Relaxed structures: LaRhPdAu

In LaRhPdAu, every Rh atom was replaced by Cu, Ag or Pt. Each began in the structure of LaRhPdAu, and the atoms and the lattice relaxed within its symmetry.

LaRhPdAu (Pmmm), relaxed in PBEsol (our DFT code):
{"group": "Pmmm", "cell": {"a": 3.911, "b": 4.226, "c": 4.4}, "sites": [["Au", "1g", 0, 0.5, 0.5], ["La", "1a", 0, 0, 0], ["Pd", "1d", 0.5, 0, 0.5], ["Rh", "1f", 0.5, 0.5, 0]]}

LaRhPdAu (Pmmm), relaxed in LDA (GPAW):
{"group": "Pmmm", "cell": {"a": 3.894, "b": 4.203, "c": 4.373}, "sites": [["Au", "1g", 0, 0.5, 0.5], ["La", "1a", 0, 0, 0], ["Pd", "1d", 0.5, 0, 0.5], ["Rh", "1f", 0.5, 0.5, 0]]}

LaRhPdAu (Pmmm), relaxed in vdW-DF3-opt1 (Quantum ESPRESSO):
{"group": "Pmmm", "cell": {"a": 3.94, "b": 4.253, "c": 4.425}, "sites": [["Au", "1g", 0, 0.5, 0.5], ["La", "1a", 0, 0, 0], ["Pd", "1d", 0.5, 0, 0.5], ["Rh", "1f", 0.5, 0.5, 0]]}

LaRhPdAu (Pmmm), relaxed in TPSS (VASP):
{"group": "Pmmm", "cell": {"a": 3.953, "b": 4.272, "c": 4.43}, "sites": [["Au", "1g", 0, 0.5, 0.5], ["La", "1a", 0, 0, 0], ["Pd", "1d", 0.5, 0, 0.5], ["Rh", "1f", 0.5, 0.5, 0]]}

LaCuPdAu (Pmmm), unstable to distortion according to a learned potential, relaxed in PBEsol (our DFT code):
{"group": "Pmmm", "cell": {"a": 3.926, "b": 4.201, "c": 4.64}, "sites": [["Au", "1d", 0.5, 0, 0.5], ["Cu", "1g", 0, 0.5, 0.5], ["La", "1a", 0, 0, 0], ["Pd", "1f", 0.5, 0.5, 0]]}

LaCuPdAu (Pmmm), unstable to distortion according to a learned potential, relaxed in LDA (GPAW):
{"group": "Pmmm", "cell": {"a": 3.924, "b": 4.136, "c": 4.604}, "sites": [["Au", "1d", 0.5, 0, 0.5], ["Cu", "1g", 0, 0.5, 0.5], ["La", "1a", 0, 0, 0], ["Pd", "1f", 0.5, 0.5, 0]]}

LaCuPdAu (Pmmm), unstable to distortion according to a learned potential, relaxed in vdW-DF3-opt1 (Quantum ESPRESSO):
{"group": "Pmmm", "cell": {"a": 3.963, "b": 4.235, "c": 4.635}, "sites": [["Au", "1d", 0.5, 0, 0.5], ["Cu", "1g", 0, 0.5, 0.5], ["La", "1a", 0, 0, 0], ["Pd", "1f", 0.5, 0.5, 0]]}

LaCuPdAu (Pmmm), unstable to distortion according to a learned potential, relaxed in TPSS (VASP):
{"group": "Pmmm", "cell": {"a": 3.996, "b": 4.27, "c": 4.618}, "sites": [["Au", "1d", 0.5, 0, 0.5], ["Cu", "1g", 0, 0.5, 0.5], ["La", "1a", 0, 0, 0], ["Pd", "1f", 0.5, 0.5, 0]]}

LaAgPdAu (Pmmm), unstable to distortion according to a learned potential, relaxed in PBEsol (our DFT code):
{"group": "Pmmm", "cell": {"a": 3.812, "b": 4.52, "c": 4.712}, "sites": [["Ag", "1g", 0, 0.5, 0.5], ["Au", "1d", 0.5, 0, 0.5], ["La", "1a", 0, 0, 0], ["Pd", "1f", 0.5, 0.5, 0]]}

LaAgPdAu (Pmmm), unstable to distortion according to a learned potential, relaxed in LDA (GPAW):
{"group": "Pmmm", "cell": {"a": 3.794, "b": 4.453, "c": 4.681}, "sites": [["Ag", "1g", 0, 0.5, 0.5], ["Au", "1d", 0.5, 0, 0.5], ["La", "1a", 0, 0, 0], ["Pd", "1f", 0.5, 0.5, 0]]}

LaAgPdAu (Pmmm), unstable to distortion according to a learned potential, relaxed in vdW-DF3-opt1 (Quantum ESPRESSO):
{"group": "Pmmm", "cell": {"a": 3.835, "b": 4.555, "c": 4.735}, "sites": [["Ag", "1g", 0, 0.5, 0.5], ["Au", "1d", 0.5, 0, 0.5], ["La", "1a", 0, 0, 0], ["Pd", "1f", 0.5, 0.5, 0]]}

LaAgPdAu (Pmmm), unstable to distortion according to a learned potential, relaxed in TPSS (VASP):
{"group": "Pmmm", "cell": {"a": 3.853, "b": 4.579, "c": 4.742}, "sites": [["Ag", "1g", 0, 0.5, 0.5], ["Au", "1d", 0.5, 0, 0.5], ["La", "1a", 0, 0, 0], ["Pd", "1f", 0.5, 0.5, 0]]}

LaPtPdAu (Pmmm), relaxed in PBEsol (our DFT code):
{"group": "Pmmm", "cell": {"a": 4.027, "b": 4.279, "c": 4.365}, "sites": [["Au", "1g", 0, 0.5, 0.5], ["La", "1a", 0, 0, 0], ["Pd", "1f", 0.5, 0.5, 0], ["Pt", "1d", 0.5, 0, 0.5]]}

LaPtPdAu (Pmmm), relaxed in LDA (GPAW):
{"group": "Pmmm", "cell": {"a": 4.009, "b": 4.252, "c": 4.331}, "sites": [["Au", "1g", 0, 0.5, 0.5], ["La", "1a", 0, 0, 0], ["Pd", "1f", 0.5, 0.5, 0], ["Pt", "1d", 0.5, 0, 0.5]]}

LaPtPdAu (Pmmm), relaxed in vdW-DF3-opt1 (Quantum ESPRESSO):
{"group": "Pmmm", "cell": {"a": 4.05, "b": 4.316, "c": 4.386}, "sites": [["Au", "1g", 0, 0.5, 0.5], ["La", "1a", 0, 0, 0], ["Pd", "1f", 0.5, 0.5, 0], ["Pt", "1d", 0.5, 0, 0.5]]}

LaPtPdAu (Pmmm), relaxed in TPSS (VASP):
{"group": "Pmmm", "cell": {"a": 4.067, "b": 4.323, "c": 4.4}, "sites": [["Au", "1g", 0, 0.5, 0.5], ["La", "1a", 0, 0, 0], ["Pd", "1f", 0.5, 0.5, 0], ["Pt", "1d", 0.5, 0, 0.5]]}

LaAgPdAu (Pmmm), held on the lattice of LaRhPdAu, relaxed in r2SCAN (our DFT code):
{"group": "Pmmm", "cell": {"a": 3.941, "b": 4.264, "c": 4.483}, "sites": [["Ag", "1f", 0.5, 0.5, 0], ["Au", "1g", 0, 0.5, 0.5], ["La", "1a", 0, 0, 0], ["Pd", "1d", 0.5, 0, 0.5]]}

LaAgPdAu (Pmmm), held on the lattice of LaRhPdAu, relaxed in PBEsol (our DFT code):
{"group": "Pmmm", "cell": {"a": 3.911, "b": 4.226, "c": 4.4}, "sites": [["Ag", "1f", 0.5, 0.5, 0], ["Au", "1g", 0, 0.5, 0.5], ["La", "1a", 0, 0, 0], ["Pd", "1d", 0.5, 0, 0.5]]}

LaAgPdAu (Pmmm), held on the lattice of LaRhPdAu, relaxed in LDA (GPAW):
{"group": "Pmmm", "cell": {"a": 3.894, "b": 4.203, "c": 4.372}, "sites": [["Ag", "1f", 0.5, 0.5, 0], ["Au", "1g", 0, 0.5, 0.5], ["La", "1a", 0, 0, 0], ["Pd", "1d", 0.5, 0, 0.5]]}

LaAgPdAu (Pmmm), held on the lattice of LaRhPdAu, relaxed in vdW-DF3-opt1 (Quantum ESPRESSO):
{"group": "Pmmm", "cell": {"a": 3.94, "b": 4.253, "c": 4.425}, "sites": [["Ag", "1f", 0.5, 0.5, 0], ["Au", "1g", 0, 0.5, 0.5], ["La", "1a", 0, 0, 0], ["Pd", "1d", 0.5, 0, 0.5]]}

LaAgPdAu (Pmmm), held on the lattice of LaRhPdAu, relaxed in TPSS (VASP):
{"group": "Pmmm", "cell": {"a": 3.953, "b": 4.272, "c": 4.43}, "sites": [["Ag", "1f", 0.5, 0.5, 0], ["Au", "1g", 0, 0.5, 0.5], ["La", "1a", 0, 0, 0], ["Pd", "1d", 0.5, 0, 0.5]]}
